Relaxed structures: MnZnTi2O6

Shear strain was applied to MnZnTi2O6 between [1-100] and [11-20]. The strain is the decrease of the right angle between them, in hundredths of a radian. Only the atoms relaxed in the strained cells.

MnZnTi2O6 (R3), +0.75% shear strain between [1-100] and [11-20], spin-polarized, relaxed in PBE (GPAW):
10
Lattice="-1.475 2.5658 -4.7258 2.9692 0.0111 -4.7258 -1.4942 -2.577 -4.7258" pbc="T T T"
Ti -0.001 0.003 -12.102
Mn -0.003 -0.002 -9.097
O -1.598 -1.01 -8.197
O 1.659 -0.871 -8.192
O -0.062 1.88 -8.196
O 0.06 -1.862 -5.967
O -1.644 0.862 -5.969
O 1.583 0.999 -5.966
Zn 0.004 0.003 -5.124
Ti 0.002 -0.003 -2.078

MnZnTi2O6 (R3), +1.5% shear strain between [1-100] and [11-20], spin-polarized, relaxed in PBE (GPAW):
10
Lattice="-1.4653 2.5603 -4.7258 2.9692 0.0223 -4.7258 -1.5039 -2.5825 -4.7258" pbc="T T T"
Ti -0.003 0.006 -12.102
Mn -0.006 -0.004 -9.097
O -1.603 -1.018 -8.2
O 1.654 -0.863 -8.189
O -0.053 1.879 -8.196
O 0.051 -1.861 -5.966
O -1.64 0.854 -5.971
O 1.588 1.007 -5.965
Zn 0.009 0.006 -5.124
Ti 0.003 -0.007 -2.078

MnZnTi2O6 (R3), +2.25% shear strain between [1-100] and [11-20], spin-polarized, relaxed in PBE (GPAW):
10
Lattice="-1.4557 2.5547 -4.7258 2.9692 0.0334 -4.7258 -1.5135 -2.5881 -4.7258" pbc="T T T"
Ti -0.004 0.009 -12.102
Mn -0.009 -0.006 -9.097
O -1.608 -1.027 -8.202
O 1.649 -0.855 -8.186
O -0.044 1.878 -8.197
O 0.041 -1.86 -5.965
O -1.636 0.846 -5.973
O 1.593 1.015 -5.963
Zn 0.013 0.009 -5.124
Ti 0.005 -0.01 -2.078
